Trigonal Cd5Zn3Se6Te2 from first principles

The starting structure is that of CdSe (F-43m), with 1/4 of the Se replaced by Te and 3/8 of the Cd replaced by Zn in one ordered arrangement.

Method
We optimised the atoms and lattice with plane-wave r2SCAN in our DFT code, keeping the symmetry. We then ran the hybrid HSE06 (our DFT code) on the result. For comparison we relaxed it with PBEsol (our DFT code).

Computing times, on virtual CPUs of a shared AMD EPYC server
Method | k-points | One run
r2SCAN (our DFT code) | 7×7×7 | 4.3 min on 2 CPUs
r2SCAN (VASP) | 7×7×7 | not given
PBEsol (our DFT code) | 7×7×7 | 2.6 min on 2 CPUs
r2SCAN+D3(BJ) (our DFT code) | 7×7×7 | 2.4 min on 2 CPUs
HSE06 (our DFT code) | 4×4×4 | 71 s on 8 CPUs
CAM-B3LYP (our DFT code) | 4×4×4 | 2.9 min on 8 CPUs
One run is the wall time to compute the 16-atom cell from scratch, at fixed geometry with those k-points, plus any analysis of its bands, orbitals and charges, which differs between methods.

Spin-orbit coupling is left out of the properties listed below, though the crystal holds Te.

Structure
The crystal is trigonal (R3m). Its primitive cell in extended XYZ format, in Å:
16
Lattice="-2.1371 3.7016 0 2.1371 3.7016 0 -2.1371 -1.2339 -28.2858" pbc="T T T"
Zn 0 2.468 -17.285
Zn 0 2.468 -6.962
Zn 0 4.935 -3.822
Se -2.137 1.234 -27.81
Se -2.137 1.234 -16.589
Se -2.137 3.702 -12.986
Se 0 2.468 -9.409
Se 0 4.935 -6.274
Se -2.137 3.702 -3.125
Cd -2.137 3.702 -0.473
Cd -2.137 1.234 -25.182
Cd -2.137 3.702 -21.153
Cd 0 4.935 -13.937
Cd -2.137 3.702 -10.344
Te -2.137 3.702 -23.945
Te 0 2.468 -19.919

Properties
Property | Method and value
Band gap (eV) | r2SCAN gives 0.22, HSE06 gives 0.62, PBEsol gives 0.00
Formation energy (eV/atom) | r2SCAN gives −0.685, PBEsol gives −0.506
Volume per atom (Å³) | r2SCAN gives 27.97, PBEsol gives 27.30

The r2SCAN gap is so narrow that the bands may be crossed or inverted. CAM-B3LYP typically makes a semiconductor's gap 2.5 eV too wide. The hybrid CAM-B3LYP in our DFT code disagrees on the band gap, giving 2.95 eV.

Stability
At 0 K, the machine-learned potential PET-MAD-S 1.6 finds no imaginary vibration in a supercell of 64 atoms.